Relaxed structures: TiW7

In TiW7, one Ti atom in 4 was replaced by V or Zr. All runs used one cell of 32 atoms, in which the atoms and the lattice relaxed.

TiW7 (P2/m), relaxed in PBE:
{"group": "P2/m", "cell": {"a": 2.768, "b": 4.486, "c": 10.404, "beta": 94.98}, "sites": [["Ti", "1a", 0, 0, 0], ["W", "1g", 0.5, 0, 0.5], ["W", "2m", 0.2553, 0, 0.7499], ["W", "2n", 0.1242, 0.5, 0.376], ["W", "2n", 0.3835, 0.5, 0.1246]]}

V substituting for Ti in TiW7 (P2/m), 1 in 4, relaxed in PBE:
{"group": "C2/m", "cell": {"a": 11.038, "b": 8.968, "c": 10.52, "beta": 100.18}, "sites": [["Ti", "2b", 0, 0.5, 0], ["Ti", "4i", 0.2477, 0, 0.0005], ["V", "2a", 0, 0, 0], ["W", "2c", 0, 0, 0.5], ["W", "2d", 0, 0.5, 0.5], ["W", "4i", 0.1236, 0, 0.75], ["W", "4i", 0.1237, 0.5, 0.7503], ["W", "4i", 0.1253, 0, 0.2477], ["W", "4i", 0.1263, 0.5, 0.2496], ["W", "4i", 0.25, 0.5, 0.5], ["W", "8j", 0.063, 0.2498, 0.3756], ["W", "8j", 0.0638, 0.2479, 0.8764], ["W", "8j", 0.186, 0.2503, 0.1246], ["W", "8j", 0.1871, 0.2503, 0.6245]]}

Zr substituting for Ti in TiW7 (P2/m), 1 in 4, relaxed in PBE:
{"group": "C2/m", "cell": {"a": 11.093, "b": 9.001, "c": 10.573, "beta": 100.19}, "sites": [["Ti", "2b", 0, 0.5, 0], ["Ti", "4i", 0.2478, 0.5, 0.0003], ["W", "2c", 0, 0, 0.5], ["W", "2d", 0, 0.5, 0.5], ["W", "4i", 0.1235, 0.5, 0.7491], ["W", "4i", 0.1239, 0, 0.7476], ["W", "4i", 0.1265, 0.5, 0.251], ["W", "4i", 0.1278, 0, 0.2535], ["W", "4i", 0.2499, 0.5, 0.5001], ["W", "8j", 0.063, 0.2504, 0.3766], ["W", "8j", 0.0653, 0.2529, 0.8735], ["W", "8j", 0.186, 0.2515, 0.1259], ["W", "8j", 0.1869, 0.2498, 0.6233], ["Zr", "2a", 0, 0, 0]]}
